Au2SiPSb (Amm2)

Au2SiPSb was modelled from Au2GePSb (Amm2; itself made from Au2PbP2 by substitution) by replacing Ge by Si.

How was it computed?
The DFT code relaxed the cell in PBEsol, with the DFT code's soft PAW datasets, plane waves to 420 eV, Gaussian smearing of 0.1 eV. A copy was also relaxed with the machine-learned potential SevenNet-0.

Computing times, on virtual CPUs of a shared Intel Xeon (Granite Rapids) server
Method | k-points | One run
PBEsol | 3×10×10 | 4 min on 1 CPU
r2SCAN | 3×10×10 | 5.2 min on 1 CPU
SevenNet-0 | n/a | under 1 s on 1 CPU
One run is the wall time to compute the 10-atom cell from scratch, at fixed geometry with those k-points, plus any analysis of its bands, orbitals and charges, which differs between methods.

A machine-learned potential finds that this structure, once disturbed, distorts and gains at least 99 meV per atom. The density of states is a broadened average over interpolated bands, and can be 20% or more from the value at the Fermi level itself. The formation energy's elemental references include orthorhombic P.

Where are the atoms?
The crystal is orthorhombic (Amm2). Its primitive cell in POSCAR format:
Au2SiPSb
1.0
10.2492 0 0
0 1.7666 5.8541
0 -1.7666 5.8541
P Si Sb Au
2 2 2 4
Direct
0.2317 0.7829 0.7829
0.7683 0.7829 0.7829
0.5 0.5382 0.5382
0 0.558 0.558
0.6759 0.1457 0.1457
0.3241 0.1457 0.1457
0.1441 0.9746 0.9746
0.5 0.3377 0.3377
0.8559 0.9746 0.9746
0 0.7597 0.7597

What does the calculation predict?
Property | Method and value
Formation energy (eV/atom) | PBEsol gives 0.204, SevenNet-0 gives 0.088
Volume per atom (Å³) | PBEsol gives 21.20, SevenNet-0 gives 23.05
Density of states at E_F (states/eV per atom) | PBEsol gives 0.39

It has no band gap in PBEsol.

What is known of its stability?
At 0 K, SevenNet-0 finds it unstable, with imaginary vibration at the zone centre (down to 33i cm⁻¹). In PBEsol it is unstable against its elements.